Relaxed structures: Pb2TiRuO6

The amount of F in Pb2TiRuO6 was varied, by putting it in place of one O atom (site 1 of 2) in cells of 20 and 10 atoms. In each cell the atoms and the lattice relaxed.

Pb2TiRuO6 (I4/m), spin-polarized, relaxed in PBEsol (VASP):
{"group": "I4/m", "cell": {"a": 5.535, "c": 7.879}, "sites": [["O", "4e", 0, 0, 0.2494], ["O", "8h", 0.2246, 0.7259, 0], ["Pb", "4d", 0, 0.5, 0.25], ["Ru", "2b", 0, 0, 0.5], ["Ti", "2a", 0, 0, 0]]}

Pb2TiRuO6 (I4/m), spin-polarized, relaxed in PBEsol+U (our DFT code):
{"group": "I4/m", "cell": {"a": 5.536, "c": 7.893}, "sites": [["O", "4e", 0, 0, 0.2494], ["O", "8h", 0.2218, 0.723, 0], ["Pb", "4d", 0, 0.5, 0.25], ["Ru", "2b", 0, 0, 0.5], ["Ti", "2a", 0, 0, 0]]}

F substituting for O (site 1 of 2) in Pb2TiRuO6 (I4/m), 8.33% F, spin-polarized, relaxed in PBEsol (VASP):
20
Lattice="0 -0.0456 5.5956 0 5.5973 -0.0456 -7.8764 0 0" pbc="T T T"
O -5.924 5.535 0.025
Ru -3.938 5.516 0.016
O -1.952 5.535 0.025
O -3.938 4.092 1.32
O 0 4.058 1.294
O 0 1.258 1.488
O -3.938 1.244 1.561
Pb -5.947 0.128 2.643
Pb -1.93 0.128 2.643
Ti -3.938 2.888 2.69
O -5.885 2.696 2.82
O -1.991 2.696 2.82
Ru 0 2.766 2.786
O -3.938 4.137 4.145
O 0 4.198 4.152
F -3.938 1.396 4.276
O 0 1.422 4.287
Ti 0 -0.012 5.549
Pb -6.009 2.918 5.48
Pb -1.867 2.918 5.48

F substituting for O (site 1 of 2) in Pb2TiRuO6 (I4/m), 8.33% F, spin-polarized, relaxed in PBEsol+U (our DFT code):
20
Lattice="0 -0.0466 5.6009 0 5.6063 -0.0465 -7.889 0 0" pbc="T T T"
O -5.935 5.537 0.033
Ru -3.945 5.526 0.014
O -1.954 5.537 0.033
O -3.945 4.094 1.317
O 0 4.051 1.289
O 0 1.247 1.5
O -3.945 1.237 1.569
Pb -5.953 0.137 2.635
Pb -1.937 0.137 2.635
Ti -3.945 2.891 2.694
O -5.895 2.691 2.824
O -1.994 2.691 2.824
Ru 0 2.77 2.787
O -3.945 4.143 4.149
O 0 4.204 4.157
F -3.945 1.399 4.28
O 0 1.429 4.299
Ti 0 -0.004 5.549
Pb -6.02 2.94 5.479
Pb -1.869 2.94 5.479

F substituting for O (site 1 of 2) in Pb2TiRuO6 (I4/m), 16.7% F, spin-polarized, relaxed in PBEsol (VASP):
10
Lattice="0 0.1233 -5.688 0 -5.6881 0.1234 -3.9348 -2.9057 2.9057" pbc="T T T"
F 0 -1.411 -4.154
O 0 -4.316 -4.094
Pb -1.968 -5.376 -2.971
O -2.012 -2.894 -2.671
Ru 0 -2.87 -2.694
O 0 -4.264 -1.301
O 0 -1.471 -1.248
Pb -1.967 -2.593 -0.189
Ti 0 -5.546 -0.018
O -1.923 -5.8 0.235

F substituting for O (site 1 of 2) in Pb2TiRuO6 (I4/m), 16.7% F, spin-polarized, relaxed in PBEsol+U (our DFT code):
10
Lattice="0 0.1318 -5.7008 0 -5.7008 0.1319 -3.9378 -2.9163 2.9163" pbc="T T T"
F 0 -1.412 -4.157
O 0 -4.327 -4.092
Pb -1.969 -5.373 -2.98
O -2.015 -2.902 -2.667
Ru 0 -2.871 -2.698
O 0 -4.27 -1.299
O 0 -1.477 -1.242
Pb -1.969 -2.589 -0.196
Ti 0 -5.554 -0.015
O -1.922 -5.818 0.249

F substituting for O (site 1 of 2) in Pb2TiRuO6 (I4/m), 16.7% F, spin-polarized, relaxed in r2SCAN (our DFT code):
10
Lattice="0 0.1588 -5.7401 0 -5.7401 0.1589 -3.9466 -2.9495 2.9495" pbc="T T T"
F 0 -1.399 -4.182
O 0 -4.347 -4.103
Pb -1.973 -5.39 -2.981
O -2.028 -2.912 -2.669
Ru 0 -2.873 -2.708
O 0 -4.309 -1.272
O 0 -1.478 -1.235
Pb -1.973 -2.6 -0.191
Ti 0 -5.583 0.002
O -1.918 -5.862 0.281
